Trigonal Sr2In6Pb from first principles

This crystal was built from Sr2In6Sn (P-3m1) by replacing Sn by Si, then replacing Si by Pb.

We optimised the atoms and lattice with plane-wave r2SCAN in our DFT code, keeping the symmetry. For comparison we relaxed it with PBEsol (our DFT code), r2SCAN+rVV10+SOC (our DFT code) and the machine-learned potential MACE-MPA-0.

Computing times, on virtual CPUs of a shared AMD EPYC server
Method | k-points | One run
r2SCAN (our DFT code) | 6×6×5 | 57 s on 1 CPU
r2SCAN (GPAW) | 6×6×5 | not given
PBEsol (our DFT code) | 6×6×5 | 46 s on 1 CPU
r2SCAN+rVV10+SOC (our DFT code) | 6×6×5 | 2.4 min on 2 CPUs
OFR2 (VASP) | 6×6×5 | not given
HSE06 (our DFT code) | 6×6×5 | 83 s on 8 CPUs
HSEsol (our DFT code) | 6×6×5 | 1.8 min on 8 CPUs
MACE-MPA-0 | n/a | under 1 s on 1 CPU
One run is the wall time to compute the 9-atom cell from scratch, at fixed geometry with those k-points, plus any analysis of its bands, orbitals and charges, which differs between methods.

The density of states is a broadened average over interpolated bands, and can be 20% or more from the value at the Fermi level itself.

The crystal is trigonal (P-3m1). Its primitive cell in POSCAR format:
Sr2In6Pb
1.0
6.7786 0 0
-3.3893 5.8704 0
0 0 6.6699
Sr In Pb
2 6 1
Direct
0.3333 0.6667 0.1414
0.6667 0.3333 0.8586
0.1824 0.8176 0.6587
0.8176 0.1824 0.3413
0.1824 0.3647 0.6587
0.8176 0.6353 0.3413
0.6353 0.8176 0.6587
0.3647 0.1824 0.3413
0 0 0

Property | r2SCAN | PBEsol | r2SCAN+rVV10+SOC | MACE-MPA-0
Formation energy (eV/atom) | −0.388 | −0.318 | −0.394 | −0.282
Volume per atom (Å³) | 29.49 | 28.58 | 28.83 | 30.80
Bulk modulus (GPa) | n/a | 40 | n/a | 29
Density of states at E_F (states/eV per atom) | 0.44 | 0.45 | 0.44 | n/a
Shear modulus (GPa) | n/a | 15 | n/a | 4
Debye temperature from elasticity (K) | n/a | 160 | n/a | 81
Highest phonon at Γ (cm⁻¹) | n/a | 144 | n/a | 111

It has no band gap in r2SCAN. It has none in HSE06 or HSEsol either.

At 0 K, PBEsol finds no imaginary vibration at the zone centre, though MACE-MPA-0 finds a vibration that is very soft or unstable.